Relaxed structures: Zn2La

The amount of Al in Zn2La was varied, by putting it in place of one Zn atom in cells of 24 and 6 atoms. In each cell the atoms and the lattice relaxed.

Zn2La (Fd-3m), relaxed in BLYP (VASP):
{"group": "Fd-3m", "origin": 2, "cell": {"a": 8.207}, "sites": [["La", "8b", 0.125, 0.125, 0.625], ["Zn", "16c", 0, 0, 0]]}

Zn2La (Fd-3m), relaxed in r2SCAN+rVV10 (VASP):
{"group": "Fd-3m", "origin": 2, "cell": {"a": 7.908}, "sites": [["La", "8b", 0.125, 0.125, 0.625], ["Zn", "16c", 0, 0, 0]]}

Zn2La (Fd-3m), relaxed in WC (SIESTA):
{"group": "Fd-3m", "origin": 2, "cell": {"a": 7.811}, "sites": [["La", "8b", 0.125, 0.125, 0.625], ["Zn", "16c", 0, 0, 0]]}

Al substituting for Zn in Zn2La (Fd-3m), 6.25% Al, relaxed in PBE (Quantum ESPRESSO):
{"group": "R-3m", "cell": {"a": 11.32, "c": 13.825}, "sites": [["Al", "3b", 0, 0, 0.5], ["La", "6c", 0, 0, 0.1255], ["La", "18h", 0.0011, 0.5005, 0.1245], ["Zn", "9d", 0, 0.5, 0.5], ["Zn", "18f", 0, 0.2492, 0], ["Zn", "18h", 0.0838, 0.1676, 0.6671]]}

Al substituting for Zn in Zn2La (Fd-3m), 6.25% Al, relaxed in BLYP (VASP):
{"group": "R-3m", "cell": {"a": 11.608, "c": 14.197}, "sites": [["Al", "3b", 0, 0, 0.5], ["La", "6c", 0, 0, 0.1257], ["La", "18h", 0.0014, 0.5007, 0.1248], ["Zn", "9d", 0, 0.5, 0.5], ["Zn", "18f", 0, 0.2495, 0], ["Zn", "18h", 0.0835, 0.167, 0.6666]]}

Al substituting for Zn in Zn2La (Fd-3m), 6.25% Al, relaxed in WC (SIESTA):
{"group": "R-3m", "cell": {"a": 11.065, "c": 13.523}, "sites": [["Al", "3b", 0, 0, 0.5], ["La", "6c", 0, 0, 0.1253], ["La", "18h", 0.0003, 0.5002, 0.8754], ["Zn", "9d", 0, 0.5, 0.5], ["Zn", "18f", 0, 0.2494, 0], ["Zn", "18h", 0.084, 0.168, 0.6678]]}

Al substituting for Zn in Zn2La (Fd-3m), 25% Al, relaxed in PBE (Quantum ESPRESSO):
{"group": "R-3m", "cell": {"a": 5.68, "c": 13.855}, "sites": [["Al", "3b", 0, 0, 0.5], ["La", "6c", 0, 0, 0.1258], ["Zn", "9e", 0, 0.5, 0]]}

Al substituting for Zn in Zn2La (Fd-3m), 25% Al, relaxed in BLYP (VASP):
{"group": "R-3m", "cell": {"a": 5.813, "c": 14.19}, "sites": [["Al", "3b", 0, 0, 0.5], ["La", "6c", 0, 0, 0.1264], ["Zn", "9e", 0, 0.5, 0]]}

Al substituting for Zn in Zn2La (Fd-3m), 25% Al, relaxed in r2SCAN+rVV10 (VASP):
{"group": "R-3m", "cell": {"a": 5.638, "c": 13.65}, "sites": [["Al", "3b", 0, 0, 0.5], ["La", "6c", 0, 0, 0.1246], ["Zn", "9e", 0, 0.5, 0]]}

Al substituting for Zn in Zn2La (Fd-3m), 25% Al, relaxed in WC (SIESTA):
{"group": "R-3m", "cell": {"a": 5.577, "c": 13.561}, "sites": [["Al", "3b", 0, 0, 0.5], ["La", "6c", 0, 0, 0.1242], ["Zn", "9e", 0, 0.5, 0]]}
